Relaxed structures: Ba2ScAuO6

In Ba2ScAuO6, every Ba atom was replaced by Ca or Sr. Each began in the structure of Ba2ScAuO6, and the atoms and the lattice relaxed within its symmetry.

Ba2ScAuO6 (Fm-3m), relaxed in vdW-DF3-opt1 (Quantum ESPRESSO):
{"group": "Fm-3m", "cell": {"a": 8.179}, "sites": [["Au", "4a", 0, 0, 0], ["Ba", "8c", 0.25, 0.25, 0.25], ["O", "24e", 0, 0, 0.2461], ["Sc", "4b", 0, 0, 0.5]]}

Ba2ScAuO6 (Fm-3m), relaxed in r2SCAN+D3(BJ) (our DFT code):
{"group": "Fm-3m", "cell": {"a": 8.162}, "sites": [["Au", "4a", 0, 0, 0], ["Ba", "8c", 0.25, 0.25, 0.25], ["O", "24e", 0, 0, 0.245], ["Sc", "4b", 0, 0, 0.5]]}

Ca2ScAuO6 (Fm-3m), unstable to distortion according to a learned potential, relaxed in PBEsol (our DFT code):
{"group": "Fm-3m", "cell": {"a": 7.901}, "sites": [["Au", "4a", 0, 0, 0], ["Ca", "8c", 0.25, 0.25, 0.25], ["O", "24e", 0, 0, 0.2457], ["Sc", "4b", 0, 0, 0.5]]}

Ca2ScAuO6 (Fm-3m), unstable to distortion according to a learned potential, relaxed in vdW-DF3-opt1 (Quantum ESPRESSO):
{"group": "Fm-3m", "cell": {"a": 7.927}, "sites": [["Au", "4a", 0, 0, 0], ["Ca", "8c", 0.25, 0.25, 0.25], ["O", "24e", 0, 0, 0.2465], ["Sc", "4b", 0, 0, 0.5]]}

Ca2ScAuO6 (Fm-3m), unstable to distortion according to a learned potential, relaxed in r2SCAN+D3(BJ) (our DFT code):
{"group": "Fm-3m", "cell": {"a": 7.904}, "sites": [["Au", "4a", 0, 0, 0], ["Ca", "8c", 0.25, 0.25, 0.25], ["O", "24e", 0, 0, 0.2456], ["Sc", "4b", 0, 0, 0.5]]}

Ca2ScAuO6 (Fm-3m), unstable to distortion according to a learned potential, relaxed in HSE06 (our DFT code):
{"group": "Fm-3m", "cell": {"a": 7.908}, "sites": [["Au", "4a", 0, 0, 0], ["Ca", "8c", 0.25, 0.25, 0.25], ["O", "24e", 0, 0, 0.2446], ["Sc", "4b", 0, 0, 0.5]]}

Sr2ScAuO6 (Fm-3m), unstable to distortion according to a learned potential, relaxed in vdW-DF3-opt1 (Quantum ESPRESSO):
{"group": "Fm-3m", "cell": {"a": 8.02}, "sites": [["Au", "4a", 0, 0, 0], ["O", "24e", 0, 0, 0.2464], ["Sc", "4b", 0, 0, 0.5], ["Sr", "8c", 0.25, 0.25, 0.25]]}

Sr2ScAuO6 (Fm-3m), unstable to distortion according to a learned potential, relaxed in r2SCAN+D3(BJ) (our DFT code):
{"group": "Fm-3m", "cell": {"a": 8.003}, "sites": [["Au", "4a", 0, 0, 0], ["O", "24e", 0, 0, 0.2454], ["Sc", "4b", 0, 0, 0.5], ["Sr", "8c", 0.25, 0.25, 0.25]]}

Sr2ScAuO6 (Fm-3m), unstable to distortion according to a learned potential, relaxed in HSE06 (our DFT code):
{"group": "Fm-3m", "cell": {"a": 8.004}, "sites": [["Au", "4a", 0, 0, 0], ["O", "24e", 0, 0, 0.2444], ["Sc", "4b", 0, 0, 0.5], ["Sr", "8c", 0.25, 0.25, 0.25]]}

Sr2ScAuO6 (Fm-3m), held on the lattice of Ba2ScAuO6, relaxed in r2SCAN (our DFT code):
{"group": "Fm-3m", "cell": {"a": 8.189}, "sites": [["Au", "4a", 0, 0, 0], ["O", "24e", 0, 0, 0.2446], ["Sc", "4b", 0, 0, 0.5], ["Sr", "8c", 0.25, 0.25, 0.25]]}

Sr2ScAuO6 (Fm-3m), held on the lattice of Ba2ScAuO6, relaxed in PBEsol (our DFT code):
{"group": "Fm-3m", "cell": {"a": 8.133}, "sites": [["Au", "4a", 0, 0, 0], ["O", "24e", 0, 0, 0.2449], ["Sc", "4b", 0, 0, 0.5], ["Sr", "8c", 0.25, 0.25, 0.25]]}

Sr2ScAuO6 (Fm-3m), held on the lattice of Ba2ScAuO6, relaxed in vdW-DF3-opt1 (Quantum ESPRESSO):
{"group": "Fm-3m", "cell": {"a": 8.179}, "sites": [["Au", "4a", 0, 0, 0], ["O", "24e", 0, 0, 0.2457], ["Sc", "4b", 0, 0, 0.5], ["Sr", "8c", 0.25, 0.25, 0.25]]}

Sr2ScAuO6 (Fm-3m), held on the lattice of Ba2ScAuO6, relaxed in r2SCAN+D3(BJ) (our DFT code):
{"group": "Fm-3m", "cell": {"a": 8.162}, "sites": [["Au", "4a", 0, 0, 0], ["O", "24e", 0, 0, 0.2447], ["Sc", "4b", 0, 0, 0.5], ["Sr", "8c", 0.25, 0.25, 0.25]]}

Sr2ScAuO6 (Fm-3m), held on the lattice of Ba2ScAuO6, relaxed in HSE06 (our DFT code):
{"group": "Fm-3m", "cell": {"a": 8.156}, "sites": [["Au", "4a", 0, 0, 0], ["O", "24e", 0, 0, 0.2436], ["Sc", "4b", 0, 0, 0.5], ["Sr", "8c", 0.25, 0.25, 0.25]]}
